Relaxed structures: In2GaF5

A uniaxial stress strained In2GaF5 along [110]. Positive strain is tensile. Indices refer to the conventional cell of the ordered crystal (I4mm). The atoms and the rest of the lattice relaxed, so that the only stress is the imposed one.

In2GaF5 (I4mm), relaxed in r2SCAN+rVV10 (our DFT code):
{"group": "I4mm", "cell": {"a": 5.851, "c": 8.837}, "sites": [["F", "2a", 0, 0, 0.4172], ["F", "8c", 0.2166, 0.2166, 0.1552], ["Ga", "2a", 0, 0, 0.2145], ["In", "4b", 0, 0.5, 0.4913]]}

In2GaF5 (I4mm), relaxed in rVV10 (our DFT code):
{"group": "I4mm", "cell": {"a": 6.049, "c": 8.692}, "sites": [["F", "2a", 0, 0, 0.4239], ["F", "8c", 0.2144, 0.2144, 0.1559], ["Ga", "2a", 0, 0, 0.214], ["In", "4b", 0, 0.5, 0.4869]]}

In2GaF5 (I4mm), relaxed in LDA (SIESTA):
{"group": "I4mm", "cell": {"a": 5.824, "c": 8.26}, "sites": [["F", "2a", 0, 0, 0.4345], ["F", "8c", 0.219, 0.219, 0.156], ["Ga", "2a", 0, 0, 0.2164], ["In", "4b", 0, 0.5, 0.4801]]}

In2GaF5 (I4mm), -1% uniaxial strain along [110], relaxed in r2SCAN+rVV10 (our DFT code):
{"group": "Fmm2", "cell": {"a": 8.192, "b": 8.317, "c": 8.868}, "sites": [["F", "4a", 0, 0, 0.4166], ["F", "8c", 0, 0.2164, 0.1571], ["F", "8d", 0.2178, 0, 0.1534], ["Ga", "4a", 0, 0, 0.2145], ["In", "8b", 0.25, 0.25, 0.4914]]}

In2GaF5 (I4mm), -1% uniaxial strain along [110], relaxed in rVV10 (our DFT code):
{"group": "Fmm2", "cell": {"a": 8.469, "b": 8.604, "c": 8.721}, "sites": [["F", "4a", 0, 0, 0.4232], ["F", "8c", 0, 0.2143, 0.1587], ["F", "8d", 0.2153, 0, 0.1533], ["Ga", "4a", 0, 0, 0.214], ["In", "8b", 0.25, 0.25, 0.4869]]}

In2GaF5 (I4mm), +1% uniaxial strain along [110], relaxed in r2SCAN+rVV10 (our DFT code):
{"group": "Fmm2", "cell": {"a": 8.235, "b": 8.358, "c": 8.81}, "sites": [["F", "4a", 0, 0, 0.5822], ["F", "8c", 0, 0.2155, 0.8431], ["F", "8d", 0.2168, 0, 0.8468], ["Ga", "4a", 0, 0, 0.7856], ["In", "8b", 0.25, 0.25, 0.0086]]}

In2GaF5 (I4mm), +1% uniaxial strain along [110], relaxed in rVV10 (our DFT code):
{"group": "Fmm2", "cell": {"a": 8.503, "b": 8.64, "c": 8.672}, "sites": [["F", "4a", 0, 0, 0.5758], ["F", "8c", 0, 0.2135, 0.8413], ["F", "8d", 0.2144, 0, 0.8472], ["Ga", "4a", 0, 0, 0.7861], ["In", "8b", 0.25, 0.25, 0.013]]}

In2GaF5 (I4mm), +2% uniaxial strain along [110], relaxed in r2SCAN+rVV10 (our DFT code) (doubtful):
{"group": "Fmm2", "cell": {"a": 8.195, "b": 8.441, "c": 8.788}, "sites": [["F", "4a", 0, 0, 0.5819], ["F", "8c", 0, 0.2142, 0.8415], ["F", "8d", 0.217, 0, 0.8487], ["Ga", "4a", 0, 0, 0.7857], ["In", "8b", 0.25, 0.25, 0.0085]]}

In2GaF5 (I4mm), +2% uniaxial strain along [110], relaxed in rVV10 (our DFT code):
{"group": "Fmm2", "cell": {"a": 8.452, "b": 8.726, "c": 8.654}, "sites": [["F", "4a", 0, 0, 0.4246], ["F", "8c", 0, 0.2126, 0.1614], ["F", "8d", 0.2144, 0, 0.1497], ["Ga", "4a", 0, 0, 0.2139], ["In", "8b", 0.25, 0.25, 0.487]]}

In2GaF5 (I4mm), +2% uniaxial strain along [110], relaxed in LDA (SIESTA):
{"group": "Fmm2", "cell": {"a": 8.176, "b": 8.401, "c": 8.19}, "sites": [["F", "4a", 0, 0, 0.4361], ["F", "8c", 0, 0.2167, 0.1601], ["F", "8d", 0.2187, 0, 0.1511], ["Ga", "4a", 0, 0, 0.2163], ["In", "8b", 0.25, 0.25, 0.4801]]}

In2GaF5 (I4mm), +2% uniaxial strain along [110], other dimensions held, relaxed in r2SCAN+rVV10 (our DFT code):
{"group": "Fmm2", "cell": {"a": 8.275, "b": 8.441, "c": 8.836}, "sites": [["F", "4a", 0, 0, 0.5835], ["F", "8c", 0, 0.2137, 0.843], ["F", "8d", 0.2155, 0, 0.8479], ["Ga", "4a", 0, 0, 0.7861], ["In", "8b", 0.25, 0.25, 0.0069]]}

In2GaF5 (I4mm), +2% uniaxial strain along [110], other dimensions held, relaxed in rVV10 (our DFT code):
{"group": "Fmm2", "cell": {"a": 8.555, "b": 8.726, "c": 8.692}, "sites": [["F", "4a", 0, 0, 0.4232], ["F", "8c", 0, 0.2118, 0.1588], ["F", "8d", 0.2128, 0, 0.1514], ["Ga", "4a", 0, 0, 0.2134], ["In", "8b", 0.25, 0.25, 0.4891]]}
